Relaxed structures: GeSb2S2Te2

Biaxial strain was applied to GeSb2S2Te2 in the (0001) plane. Positive strain is tensile. The atoms and the rest of the lattice relaxed, so that the only stress is the imposed one.

GeSb2S2Te2 (R3m), relaxed in rev-vdW-DF2 (VASP):
{"group": "R3m", "cell": {"a": 4.074, "c": 39.426}, "sites": [["Ge", "3a", 0, 0, 0.4351], ["S", "3a", 0, 0, 0.1291], ["S", "3a", 0, 0, 0.2883], ["Sb", "3a", 0, 0, 0.576], ["Sb", "3a", 0, 0, 0.997], ["Te", "3a", 0, 0, 0.7105], ["Te", "3a", 0, 0, 0.8639]]}

GeSb2S2Te2 (R3m), +1% biaxial strain in the (0001) plane, relaxed in rev-vdW-DF2 (VASP):
{"group": "R3m", "cell": {"a": 4.115, "c": 39.0}, "sites": [["Ge", "3a", 0, 0, 0.5646], ["S", "3a", 0, 0, 0.7117], ["S", "3a", 0, 0, 0.8707], ["Sb", "3a", 0, 0, 0.0031], ["Sb", "3a", 0, 0, 0.4241], ["Te", "3a", 0, 0, 0.1363], ["Te", "3a", 0, 0, 0.2895]]}

GeSb2S2Te2 (R3m), +2% biaxial strain in the (0001) plane, relaxed in rev-vdW-DF2 (VASP):
{"group": "R3m", "cell": {"a": 4.156, "c": 38.573}, "sites": [["Ge", "3a", 0, 0, 0.4356], ["S", "3a", 0, 0, 0.1294], ["S", "3a", 0, 0, 0.2884], ["Sb", "3a", 0, 0, 0.5758], ["Sb", "3a", 0, 0, 0.9968], ["Te", "3a", 0, 0, 0.7105], ["Te", "3a", 0, 0, 0.8636]]}

GeSb2S2Te2 (R3m), +3% biaxial strain in the (0001) plane, relaxed in rev-vdW-DF2 (VASP):
{"group": "R3m", "cell": {"a": 4.196, "c": 38.137}, "sites": [["Ge", "3a", 0, 0, 0.4359], ["S", "3a", 0, 0, 0.1295], ["S", "3a", 0, 0, 0.2884], ["Sb", "3a", 0, 0, 0.5756], ["Sb", "3a", 0, 0, 0.9967], ["Te", "3a", 0, 0, 0.7105], ["Te", "3a", 0, 0, 0.8634]]}

GeSb2S2Te2 (R3m), +3% biaxial strain in the (0001) plane, other dimensions held, relaxed in rev-vdW-DF2 (VASP):
{"group": "R3m", "cell": {"a": 4.196, "c": 39.434}, "sites": [["Ge", "3a", 0, 0, 0.4353], ["S", "3a", 0, 0, 0.1279], ["S", "3a", 0, 0, 0.2885], ["Sb", "3a", 0, 0, 0.5771], ["Sb", "3a", 0, 0, 0.9964], ["Te", "3a", 0, 0, 0.7087], ["Te", "3a", 0, 0, 0.866]]}
